Relaxed structures: Ba2SnTiO6

One point defect at a time was put into Ba2SnTiO6: O vacancy; Sn-on-Ti antisite. The perfect cell has 40 atoms. Its lattice was held, and the atoms relaxed.

A neutral O vacancy in Ba2SnTiO6 (Fm-3m), 40-atom cell, relaxed in r2SCAN (VASP):
{"group": "P4mm", "cell": {"a": 8.132, "c": 8.132}, "sites": [["Ba", "4d", 0.2458, 0.2458, 0.2499], ["Ba", "4d", 0.25, 0.25, 0.7447], ["O", "1a", 0, 0, 0.2447], ["O", "1a", 0, 0, 0.7573], ["O", "1b", 0.5, 0.5, 0.7498], ["O", "2c", 0, 0.5, 0.2554], ["O", "2c", 0, 0.5, 0.7507], ["O", "4e", 0, 0.244, 0.002], ["O", "4e", 0, 0.2541, 0.5007], ["O", "4f", 0.2367, 0.5, 0.5085], ["O", "4f", 0.2609, 0.5, 0.0087], ["Sn", "1a", 0, 0, 0.5006], ["Sn", "1b", 0.5, 0.5, 0.4617], ["Sn", "2c", 0, 0.5, 0.0014], ["Ti", "1a", 0, 0, 0.9973], ["Ti", "1b", 0.5, 0.5, 0.9716], ["Ti", "2c", 0, 0.5, 0.5002]]}

A neutral O vacancy in Ba2SnTiO6 (Fm-3m), 40-atom cell, relaxed in PBEsol (VASP):
{"group": "P4mm", "cell": {"a": 8.094, "c": 8.094}, "sites": [["Ba", "4d", 0.2452, 0.2452, 0.2493], ["Ba", "4d", 0.2505, 0.2505, 0.7437], ["O", "1a", 0, 0, 0.2441], ["O", "1a", 0, 0, 0.7577], ["O", "1b", 0.5, 0.5, 0.7508], ["O", "2c", 0, 0.5, 0.2564], ["O", "2c", 0, 0.5, 0.7498], ["O", "4e", 0, 0.2433, 0.0022], ["O", "4e", 0, 0.2549, 0.5007], ["O", "4f", 0.237, 0.5, 0.509], ["O", "4f", 0.2614, 0.5, 0.0105], ["Sn", "1a", 0, 0, 0.5006], ["Sn", "1b", 0.5, 0.5, 0.4584], ["Sn", "2c", 0, 0.5, 0.0013], ["Ti", "1a", 0, 0, 0.9964], ["Ti", "1b", 0.5, 0.5, 0.9726], ["Ti", "2c", 0, 0.5, 0.4995]]}

A neutral Sn-on-Ti antisite in Ba2SnTiO6 (Fm-3m), 40-atom cell, relaxed in r2SCAN (VASP):
{"group": "Pm-3m", "cell": {"a": 8.132}, "sites": [["Ba", "8g", 0.2518, 0.2518, 0.2518], ["O", "6e", 0, 0, 0.2506], ["O", "6f", 0.2447, 0.5, 0.5], ["O", "12h", 0, 0.2565, 0.5], ["Sn", "1a", 0, 0, 0], ["Sn", "1b", 0.5, 0.5, 0.5], ["Sn", "3d", 0, 0, 0.5], ["Ti", "3c", 0, 0.5, 0.5]]}

A neutral Sn-on-Ti antisite in Ba2SnTiO6 (Fm-3m), 40-atom cell, relaxed in PBEsol (VASP):
{"group": "Pm-3m", "cell": {"a": 8.094}, "sites": [["Ba", "8g", 0.2519, 0.2519, 0.2519], ["O", "6e", 0, 0, 0.2506], ["O", "6f", 0.2441, 0.5, 0.5], ["O", "12h", 0, 0.2571, 0.5], ["Sn", "1a", 0, 0, 0], ["Sn", "1b", 0.5, 0.5, 0.5], ["Sn", "3d", 0, 0, 0.5], ["Ti", "3c", 0, 0.5, 0.5]]}
